Relaxed structures: Zr2PtNi2

In Zr2PtNi2, one Pt atom in 6 was replaced by Pd or Au. All runs used one cell of 30 atoms, in which the atoms and the lattice relaxed.

Zr2PtNi2 (P4/mbm), relaxed in r2SCAN (our DFT code):
{"group": "P4/mbm", "cell": {"a": 6.93, "c": 3.275}, "sites": [["Ni", "4h", 0.1248, 0.3752, 0.5], ["Pt", "2b", 0, 0, 0.5], ["Zr", "4g", 0.1765, 0.6765, 0]]}

Zr2PtNi2 (P4/mbm), relaxed in PBEsol (our DFT code):
{"group": "P4/mbm", "cell": {"a": 6.871, "c": 3.265}, "sites": [["Ni", "4h", 0.1249, 0.3751, 0.5], ["Pt", "2b", 0, 0, 0.5], ["Zr", "4g", 0.1766, 0.6766, 0]]}

Zr2PtNi2 (P4/mbm), relaxed in BEEF-vdW (VASP):
{"group": "P4/mbm", "cell": {"a": 6.998, "c": 3.31}, "sites": [["Ni", "4h", 0.1246, 0.3754, 0.5], ["Pt", "2b", 0, 0, 0.5], ["Zr", "4g", 0.1762, 0.6762, 0]]}

Zr2PtNi2 (P4/mbm), relaxed in r2SCAN+rVV10+SOC (our DFT code):
{"group": "P4/mbm", "cell": {"a": 6.904, "c": 3.262}, "sites": [["Ni", "4h", 0.1249, 0.3751, 0.5], ["Pt", "2b", 0, 0, 0.5], ["Zr", "4g", 0.1766, 0.6766, 0]]}

Zr2PtNi2 (P4/mbm), relaxed in HSE06 (our DFT code):
{"group": "P4/mbm", "cell": {"a": 6.956, "c": 3.224}, "sites": [["Ni", "4h", 0.1248, 0.3752, 0.5], ["Pt", "2b", 0, 0, 0.5], ["Zr", "4g", 0.1771, 0.6771, 0]]}

Pd substituting for Pt in Zr2PtNi2 (P4/mbm), 1 in 6, relaxed in r2SCAN (our DFT code):
{"group": "P4/m", "cell": {"a": 6.937, "c": 9.819}, "sites": [["Ni", "4j", 0.1248, 0.3752, 0], ["Ni", "8l", 0.1244, 0.3747, 0.3333], ["Pd", "1a", 0, 0, 0], ["Pt", "1c", 0.5, 0.5, 0], ["Pt", "2g", 0, 0, 0.3318], ["Pt", "2h", 0.5, 0.5, 0.3337], ["Zr", "4k", 0.1763, 0.6766, 0.5], ["Zr", "8l", 0.1777, 0.6743, 0.1674]]}

Pd substituting for Pt in Zr2PtNi2 (P4/mbm), 1 in 6, relaxed in PBEsol (our DFT code):
{"group": "P4/m", "cell": {"a": 6.877, "c": 9.788}, "sites": [["Ni", "4j", 0.125, 0.3751, 0], ["Ni", "8l", 0.1245, 0.3746, 0.3333], ["Pd", "1a", 0, 0, 0], ["Pt", "1c", 0.5, 0.5, 0], ["Pt", "2g", 0, 0, 0.3322], ["Pt", "2h", 0.5, 0.5, 0.3337], ["Zr", "4k", 0.1765, 0.6766, 0.5], ["Zr", "8l", 0.1777, 0.6746, 0.1673]]}

Pd substituting for Pt in Zr2PtNi2 (P4/mbm), 1 in 6, relaxed in BEEF-vdW (VASP):
{"group": "P4/m", "cell": {"a": 7.007, "c": 9.924}, "sites": [["Ni", "4j", 0.1245, 0.3752, 0], ["Ni", "8l", 0.124, 0.3748, 0.3334], ["Pd", "1a", 0, 0, 0], ["Pt", "1c", 0.5, 0.5, 0], ["Pt", "2g", 0, 0, 0.3318], ["Pt", "2h", 0.5, 0.5, 0.3337], ["Zr", "4k", 0.1762, 0.6763, 0.5], ["Zr", "8l", 0.1777, 0.6737, 0.1675]]}

Pd substituting for Pt in Zr2PtNi2 (P4/mbm), 1 in 6, relaxed in r2SCAN+rVV10+SOC (our DFT code):
{"group": "P4/m", "cell": {"a": 6.912, "c": 9.782}, "sites": [["Ni", "4j", 0.1251, 0.3752, 0], ["Ni", "8l", 0.1245, 0.3746, 0.3333], ["Pd", "1a", 0, 0, 0], ["Pt", "1c", 0.5, 0.5, 0], ["Pt", "2g", 0, 0, 0.332], ["Pt", "2h", 0.5, 0.5, 0.3338], ["Zr", "4k", 0.1765, 0.6767, 0.5], ["Zr", "8l", 0.1778, 0.6744, 0.1674]]}

Pd substituting for Pt in Zr2PtNi2 (P4/mbm), 1 in 6, relaxed in HSE06 (our DFT code):
{"group": "P4/m", "cell": {"a": 6.96, "c": 9.681}, "sites": [["Ni", "4j", 0.1253, 0.3753, 0], ["Ni", "8l", 0.1245, 0.3747, 0.3332], ["Pd", "1a", 0, 0, 0], ["Pt", "1c", 0.5, 0.5, 0], ["Pt", "2g", 0, 0, 0.3324], ["Pt", "2h", 0.5, 0.5, 0.3335], ["Zr", "4k", 0.1767, 0.6772, 0.5], ["Zr", "8l", 0.1783, 0.6748, 0.1676]]}

Au substituting for Pt in Zr2PtNi2 (P4/mbm), 1 in 6, relaxed in r2SCAN (our DFT code):
{"group": "P4/m", "cell": {"a": 6.938, "c": 9.857}, "sites": [["Au", "1a", 0, 0, 0], ["Ni", "4j", 0.1243, 0.375, 0], ["Ni", "8l", 0.1239, 0.3745, 0.3337], ["Pt", "1c", 0.5, 0.5, 0], ["Pt", "2g", 0, 0, 0.3348], ["Pt", "2h", 0.5, 0.5, 0.3336], ["Zr", "4k", 0.1766, 0.6768, 0.5], ["Zr", "8l", 0.1799, 0.6721, 0.1683]]}

Au substituting for Pt in Zr2PtNi2 (P4/mbm), 1 in 6, relaxed in PBEsol (our DFT code):
{"group": "P4/m", "cell": {"a": 6.877, "c": 9.83}, "sites": [["Au", "1a", 0, 0, 0], ["Ni", "4j", 0.1247, 0.3752, 0], ["Ni", "8l", 0.1243, 0.3746, 0.3337], ["Pt", "1c", 0.5, 0.5, 0], ["Pt", "2g", 0, 0, 0.335], ["Pt", "2h", 0.5, 0.5, 0.3336], ["Zr", "4k", 0.1764, 0.6771, 0.5], ["Zr", "8l", 0.1796, 0.6729, 0.1682]]}

Au substituting for Pt in Zr2PtNi2 (P4/mbm), 1 in 6, relaxed in BEEF-vdW (VASP):
{"group": "P4/m", "cell": {"a": 7.011, "c": 9.955}, "sites": [["Au", "1a", 0, 0, 0], ["Ni", "4j", 0.1241, 0.3753, 0], ["Ni", "8l", 0.1236, 0.3745, 0.3338], ["Pt", "1c", 0.5, 0.5, 0], ["Pt", "2g", 0, 0, 0.3348], ["Pt", "2h", 0.5, 0.5, 0.3335], ["Zr", "4k", 0.1763, 0.6764, 0.5], ["Zr", "8l", 0.18, 0.6713, 0.1684]]}

Au substituting for Pt in Zr2PtNi2 (P4/mbm), 1 in 6, relaxed in r2SCAN+rVV10+SOC (our DFT code):
{"group": "P4/m", "cell": {"a": 6.909, "c": 9.825}, "sites": [["Au", "1a", 0, 0, 0], ["Ni", "4j", 0.1244, 0.3747, 0], ["Ni", "8l", 0.1241, 0.3744, 0.3337], ["Pt", "1c", 0.5, 0.5, 0], ["Pt", "2g", 0, 0, 0.3349], ["Pt", "2h", 0.5, 0.5, 0.3337], ["Zr", "4k", 0.1767, 0.677, 0.5], ["Zr", "8l", 0.1797, 0.6727, 0.1682]]}

Au substituting for Pt in Zr2PtNi2 (P4/mbm), 1 in 6, relaxed in HSE06 (our DFT code):
{"group": "P4/m", "cell": {"a": 6.972, "c": 9.689}, "sites": [["Au", "1a", 0, 0, 0], ["Ni", "4j", 0.1239, 0.3744, 0], ["Ni", "8l", 0.1237, 0.3741, 0.3337], ["Pt", "1c", 0.5, 0.5, 0], ["Pt", "2g", 0, 0, 0.3346], ["Pt", "2h", 0.5, 0.5, 0.3334], ["Zr", "4k", 0.1769, 0.6767, 0.5], ["Zr", "8l", 0.1806, 0.6716, 0.1684]]}
